Relaxed structures: Pd

Superlattices of Pd and Rh were built with (111) interfaces. Each has n planes of Pd and then n of Rh, and n was varied. Each stands free: its atoms and lattice relaxed, so the two kinds of layer share one in-plane lattice. The two pure crystals are given unstrained, in the same structure.

PdRh (R-3m), 1 + 1 superlattice, relaxed in PBEsol (VASP):
{"group": "R-3m", "cell": {"a": 2.707, "c": 13.23}, "sites": [["Pd", "3b", 0, 0, 0.5], ["Rh", "3a", 0, 0, 0]]}

PdRh (R-3m), 1 + 1 superlattice, relaxed in AM05 (Quantum ESPRESSO):
{"group": "R-3m", "cell": {"a": 2.707, "c": 13.23}, "sites": [["Pd", "3b", 0, 0, 0.5], ["Rh", "3a", 0, 0, 0]]}

PdRh (R-3m), 2 + 2 superlattice, relaxed in PBEsol (VASP):
{"group": "R-3m", "cell": {"a": 2.709, "c": 26.445}, "sites": [["Pd", "6c", 0, 0, 0.1237], ["Rh", "6c", 0, 0, 0.373]]}

PdRh (P-3m1), 3 + 3 superlattice, relaxed in PBEsol (VASP):
{"group": "P-3m1", "cell": {"a": 2.704, "c": 13.263}, "sites": [["Pd", "1b", 0, 0, 0.5], ["Pd", "2d", "1/3", "2/3", 0.6716], ["Rh", "1a", 0, 0, 0], ["Rh", "2d", "1/3", "2/3", 0.1607]]}
